Crystal record: Lu4Cr3Ga16 (P4/mmm)

The starting structure is that of Er4Co3Ga16 (P4/mmm), with Co replaced by Cr, and Er replaced by Lu.

VASP relaxed the atoms and the lattice in PBE, with PBE PAW potentials (Cr_pv, Ga_d, Lu_3), a 520 eV cutoff, Gaussian smearing of 0.1 eV and 4×4×3 k-points along the computed cell's own vectors. The spins are collinear and spin–orbit coupling is left out, so no moment has an orbital part. An atom's moment is the part within a sphere round it, so the atoms' moments needn't add up to the cell's. In a test, such moments on V to Ni lay typically 0.2 to 0.4 μB from measured ordered moments. In a test, a search of spin orders like the one below ended with antiparallel spins for three in four known antiferromagnets, and with parallel ones for seven in eight ferromagnets.

Computing times, on virtual CPUs of a shared Intel Xeon server
Method | k-points | Work | Runs | Total CPU time
PBE (VASP) | 4×4×3 | 1 cell of 23 atoms, relaxed | 5 | 7.3 h
A total includes any relaxation, mostly from another method's geometry, and further runs for band edges, spin states, other properties or references, whose cells and meshes can differ.

The PBE formation energy is against the pure elements, each relaxed by the same method, and has no fitted corrections. In a test on known compounds, such values lay typically 0.05 eV per atom from measured enthalpies, and over 0.18 in one case of ten. It doesn't show whether the crystal is stable against other compounds.

Net spin moment of the 23-atom cell: PBE gives 7.95 μB
Formation energy: PBE gives −0.314 eV/atom
Volume: PBE gives 18.17 Å³ per atom

In PBE the state given has parallel spins, and no gap or one of under 0.1 eV. Its spins started with sizes of 3 μB on Cr. The crystal was first relaxed from a start with parallel spins, and two other patterns of signs were then tried at that geometry. The first state is the one given. The nearest other had antiparallel spins that don't cancel, with a net moment of 3.95 μB for this cell, and lay 25 meV per atom of Cr above it. An order that wasn't tried may lie lower. The relaxation kept the symmetry of the atoms and their starting spins. Any distortions of under 0.02 Å were then averaged out.

The crystal is tetragonal, P4/mmm (No. 123), with a = 6.125 Å, c = 11.140 Å. These and the sites are of the conventional cell, and the computed one has 23 atoms.

Element | Site | Position | Spin moment in PBE (μB)
Cr | 2e | 0, 1/2, 1/2 | 2.71
Cr | 1c | 1/2, 1/2, 0 | 2.13
Ga | 2h | 1/2, 1/2, 0.2225 | 0.03
Ga | 2g | 0, 0, 0.1911 | 0.00
Ga | 4j | 0.2158, 0.2158, 0 | −0.02
Ga | 8r | 0.2449, 0.2449, 0.3760 | −0.01
Lu | 4i | 0, 1/2, 0.1885 | −0.03